Computed properties of MnCo6Ni5 (P3m1)

This crystal was derived from FeCo6Ni5 (P3m1; itself made from Co by substitution) by replacing Fe by Mn.

The DFT code relaxed the cell in PBE, with the DFT code's soft PAW datasets, plane waves to 420 eV, Gaussian smearing of 0.1 eV. That geometry also served for r2SCAN. A copy was also relaxed with the machine-learned potential PET-OMat-S.

Computing times, on virtual CPUs of a shared Intel Xeon (Granite Rapids) server
Method | k-points | One run
PBE | 16×16×2 | 1.8 min on 12 CPUs
r2SCAN | 16×16×2 | 4 min on 4 CPUs
PET-OMat-S | n/a | under 1 s on 1 CPU
One run is the wall time to compute the 12-atom cell from scratch, at fixed geometry with those k-points, plus any analysis of its bands, orbitals and charges, which differs between methods.

The density of states is a broadened average over interpolated bands, and can be 20% or more from the value at the Fermi level itself. The formation energy's elemental references include antiferromagnetic fcc Mn. The spins were started parallel, and another order may lie lower.

The crystal is trigonal (P3m1). Its primitive cell in POSCAR format:
MnCo6Ni5
1.0
2.4908 0 0
-1.2454 2.1571 0
0 0 24.2808
Mn Co Ni
1 6 5
Direct
0.3333 0.6667 0.2081
0.3333 0.6667 0.3762
0.6667 0.3333 0.4575
0.3333 0.6667 0.7093
0.6667 0.3333 0.7911
0.3333 0.6667 0.8754
0.6667 0.3333 0.9573
0.3333 0.6667 0.0406
0.6667 0.3333 0.1263
0.6667 0.3333 0.291
0.3333 0.6667 0.541
0.6667 0.3333 0.626

At 0 K, PET-OMat-S finds no imaginary vibration at the zone centre.

Property | PBE | PET-OMat-S | r2SCAN
Formation energy (eV/atom) | 0.010 | 0.004 | n/a
Spin moment per atom (μB) | 1.13 | n/a | 1.51
Volume per atom (Å³) | 10.87 | 10.79 | n/a
Bulk modulus (GPa) | n/a | 161 | n/a
Density of states within 0.4 eV of E_F (states/eV per atom) | 1.20 | n/a | 0.80

It has no band gap in PBE, and the states at the Fermi level are mainly Ni d and Co d.